Relaxed structures: K4SnPbSe2Te2

In K4SnPbSe2Te2, every Pb atom was replaced by Ca, Ge or Ba. Each began in the structure of K4SnPbSe2Te2, and the atoms and the lattice relaxed within its symmetry.

K4SnPbSe2Te2 (Pm), relaxed in r2SCAN+rVV10+SOC (our DFT code):
{"group": "Pm", "cell": {"a": 9.195, "b": 4.488, "c": 9.731, "beta": 102.66}, "sites": [["K", "1a", 0.7075, 0, 0.1039], ["K", "1a", 0.8613, 0, 0.6134], ["K", "1b", 0.1356, 0.5, 0.3956], ["K", "1b", 0.2985, 0.5, 0.8913], ["Pb", "1a", 0.4946, 0, 0.6243], ["Se", "1a", 0.2106, 0, 0.6494], ["Se", "1b", 0.7781, 0.5, 0.3511], ["Sn", "1b", 0.5035, 0.5, 0.368], ["Te", "1a", 0.3502, 0, 0.1837], ["Te", "1b", 0.66, 0.5, 0.8192]]}

K4SnPbSe2Te2 (Pm), relaxed in mBEEF (VASP):
{"group": "Pm", "cell": {"a": 9.317, "b": 4.527, "c": 9.882, "beta": 102.66}, "sites": [["K", "1a", 0.7065, 0, 0.1006], ["K", "1a", 0.8599, 0, 0.6083], ["K", "1b", 0.1375, 0.5, 0.4033], ["K", "1b", 0.3001, 0.5, 0.8943], ["Pb", "1a", 0.4912, 0, 0.6249], ["Se", "1a", 0.2113, 0, 0.6549], ["Se", "1b", 0.7776, 0.5, 0.3461], ["Sn", "1b", 0.506, 0.5, 0.3661], ["Te", "1a", 0.3532, 0, 0.1888], ["Te", "1b", 0.6565, 0.5, 0.8127]]}

K4CaSnSe2Te2 (Pm), unstable to distortion according to a learned potential, relaxed in PBEsol (our DFT code):
{"group": "Pm", "cell": {"a": 9.111, "b": 4.651, "c": 9.667, "beta": 101.39}, "sites": [["Ca", "1b", 0.6202, 0.5, 0.4626], ["K", "1a", 0.4089, 0, 0.1376], ["K", "1a", 0.9013, 0, 0.2917], ["K", "1b", 0.0804, 0.5, 0.7007], ["K", "1b", 0.6121, 0.5, 0.8627], ["Se", "1a", 0.3307, 0, 0.7903], ["Se", "1b", 0.6593, 0.5, 0.1938], ["Sn", "1a", 0.383, 0, 0.5402], ["Te", "1a", 0.7841, 0, 0.6406], ["Te", "1b", 0.2199, 0.5, 0.38]]}

K4CaSnSe2Te2 (Pm), unstable to distortion according to a learned potential, relaxed in r2SCAN+rVV10+SOC (our DFT code):
{"group": "Pm", "cell": {"a": 9.404, "b": 4.553, "c": 9.546, "beta": 101.8}, "sites": [["Ca", "1b", 0.634, 0.5, 0.4758], ["K", "1a", 0.4014, 0, 0.1353], ["K", "1a", 0.8931, 0, 0.2864], ["K", "1b", 0.0866, 0.5, 0.7072], ["K", "1b", 0.6179, 0.5, 0.8647], ["Se", "1a", 0.3396, 0, 0.7818], ["Se", "1b", 0.6499, 0.5, 0.1968], ["Sn", "1a", 0.3761, 0, 0.5253], ["Te", "1a", 0.7994, 0, 0.6552], ["Te", "1b", 0.202, 0.5, 0.3714]]}

K4CaSnSe2Te2 (Pm), unstable to distortion according to a learned potential, relaxed in mBEEF (VASP):
{"group": "Pm", "cell": {"a": 9.257, "b": 4.741, "c": 9.745, "beta": 101.31}, "sites": [["Ca", "1b", 0.6239, 0.5, 0.4633], ["K", "1a", 0.4117, 0, 0.1366], ["K", "1a", 0.9032, 0, 0.2865], ["K", "1b", 0.0777, 0.5, 0.7034], ["K", "1b", 0.6076, 0.5, 0.8615], ["Se", "1a", 0.3267, 0, 0.7897], ["Se", "1b", 0.6622, 0.5, 0.1924], ["Sn", "1a", 0.3799, 0, 0.5416], ["Te", "1a", 0.7825, 0, 0.6426], ["Te", "1b", 0.2247, 0.5, 0.3824]]}

K4SnGeSe2Te2 (Pm), relaxed in r2SCAN+rVV10+SOC (our DFT code):
{"group": "Pm", "cell": {"a": 8.977, "b": 4.36, "c": 9.599, "beta": 102.35}, "sites": [["Ge", "1a", 0.4966, 0, 0.626], ["K", "1a", 0.702, 0, 0.1013], ["K", "1a", 0.8638, 0, 0.6141], ["K", "1b", 0.1332, 0.5, 0.3843], ["K", "1b", 0.2961, 0.5, 0.8959], ["Se", "1a", 0.2348, 0, 0.6441], ["Se", "1b", 0.7793, 0.5, 0.3535], ["Sn", "1b", 0.5037, 0.5, 0.3886], ["Te", "1a", 0.3437, 0, 0.1893], ["Te", "1b", 0.6468, 0.5, 0.803]]}

K4BaSnSe2Te2 (Pm), relaxed in PBEsol (our DFT code):
{"group": "Pm", "cell": {"a": 9.338, "b": 4.744, "c": 10.037, "beta": 103.5}, "sites": [["Ba", "1b", 0.6087, 0.5, 0.4665], ["K", "1a", 0.4218, 0, 0.1133], ["K", "1a", 0.8958, 0, 0.2934], ["K", "1b", 0.0849, 0.5, 0.7075], ["K", "1b", 0.6269, 0.5, 0.8603], ["Se", "1a", 0.3354, 0, 0.7851], ["Se", "1b", 0.6586, 0.5, 0.1826], ["Sn", "1a", 0.3634, 0, 0.5396], ["Te", "1a", 0.8022, 0, 0.6587], ["Te", "1b", 0.2023, 0.5, 0.3931]]}

K4BaSnSe2Te2 (Pm), relaxed in r2SCAN+rVV10+SOC (our DFT code):
{"group": "Pm", "cell": {"a": 9.446, "b": 4.745, "c": 9.893, "beta": 103.72}, "sites": [["Ba", "1b", 0.6149, 0.5, 0.4767], ["K", "1a", 0.4103, 0, 0.118], ["K", "1a", 0.8895, 0, 0.2876], ["K", "1b", 0.0923, 0.5, 0.7118], ["K", "1b", 0.6317, 0.5, 0.863], ["Se", "1a", 0.343, 0, 0.7797], ["Se", "1b", 0.6513, 0.5, 0.1839], ["Sn", "1a", 0.3571, 0, 0.5275], ["Te", "1a", 0.8157, 0, 0.6699], ["Te", "1b", 0.1943, 0.5, 0.382]]}

K4BaSnSe2Te2 (Pm), relaxed in mBEEF (VASP):
{"group": "Pm", "cell": {"a": 9.595, "b": 4.79, "c": 10.05, "beta": 103.8}, "sites": [["Ba", "1b", 0.6142, 0.5, 0.4723], ["K", "1a", 0.4207, 0, 0.1126], ["K", "1a", 0.8928, 0, 0.2903], ["K", "1b", 0.0859, 0.5, 0.7103], ["K", "1b", 0.6278, 0.5, 0.8626], ["Se", "1a", 0.3372, 0, 0.7793], ["Se", "1b", 0.6561, 0.5, 0.1855], ["Sn", "1a", 0.3576, 0, 0.532], ["Te", "1a", 0.8067, 0, 0.6665], ["Te", "1b", 0.201, 0.5, 0.3886]]}

K4CaSnSe2Te2 (Pm), held on the lattice of K4SnPbSe2Te2, relaxed in r2SCAN (our DFT code):
{"group": "Pm", "cell": {"a": 9.303, "b": 4.525, "c": 9.855, "beta": 102.72}, "sites": [["Ca", "1a", 0.4869, 0, 0.6453], ["K", "1a", 0.7099, 0, 0.0874], ["K", "1a", 0.8625, 0, 0.6081], ["K", "1b", 0.136, 0.5, 0.4095], ["K", "1b", 0.2793, 0.5, 0.8889], ["Se", "1a", 0.2, 0, 0.651], ["Se", "1b", 0.7784, 0.5, 0.3363], ["Sn", "1b", 0.5159, 0.5, 0.3705], ["Te", "1a", 0.3612, 0, 0.1981], ["Te", "1b", 0.67, 0.5, 0.8049]]}

K4CaSnSe2Te2 (Pm), held on the lattice of K4SnPbSe2Te2, relaxed in PBEsol (our DFT code):
{"group": "Pm", "cell": {"a": 9.271, "b": 4.464, "c": 9.697, "beta": 102.38}, "sites": [["Ca", "1a", 0.4824, 0, 0.6384], ["K", "1a", 0.7058, 0, 0.0854], ["K", "1a", 0.8625, 0, 0.6096], ["K", "1b", 0.1368, 0.5, 0.4097], ["K", "1b", 0.2847, 0.5, 0.8906], ["Se", "1a", 0.1984, 0, 0.6527], ["Se", "1b", 0.7819, 0.5, 0.3348], ["Sn", "1b", 0.5204, 0.5, 0.375], ["Te", "1a", 0.3622, 0, 0.2031], ["Te", "1b", 0.6648, 0.5, 0.8007]]}

K4CaSnSe2Te2 (Pm), held on the lattice of K4SnPbSe2Te2, relaxed in r2SCAN+rVV10+SOC (our DFT code):
{"group": "Pm", "cell": {"a": 9.196, "b": 4.488, "c": 9.732, "beta": 102.59}, "sites": [["Ca", "1a", 0.4888, 0, 0.6448], ["K", "1a", 0.7117, 0, 0.0877], ["K", "1a", 0.8621, 0, 0.6089], ["K", "1b", 0.1358, 0.5, 0.4061], ["K", "1b", 0.2759, 0.5, 0.89], ["Se", "1a", 0.1996, 0, 0.6502], ["Se", "1b", 0.7793, 0.5, 0.337], ["Sn", "1b", 0.5145, 0.5, 0.3715], ["Te", "1a", 0.3579, 0, 0.1964], ["Te", "1b", 0.6742, 0.5, 0.8074]]}

K4CaSnSe2Te2 (Pm), held on the lattice of K4SnPbSe2Te2, relaxed in mBEEF (VASP):
{"group": "Pm", "cell": {"a": 9.317, "b": 4.527, "c": 9.882, "beta": 102.66}, "sites": [["Ca", "1a", 0.4868, 0, 0.6485], ["K", "1a", 0.7104, 0, 0.084], ["K", "1a", 0.8609, 0, 0.6033], ["K", "1b", 0.1365, 0.5, 0.4107], ["K", "1b", 0.2718, 0.5, 0.8909], ["Se", "1a", 0.1983, 0, 0.6538], ["Se", "1b", 0.7789, 0.5, 0.332], ["Sn", "1b", 0.5186, 0.5, 0.3708], ["Te", "1a", 0.3623, 0, 0.2022], ["Te", "1b", 0.6755, 0.5, 0.8039]]}
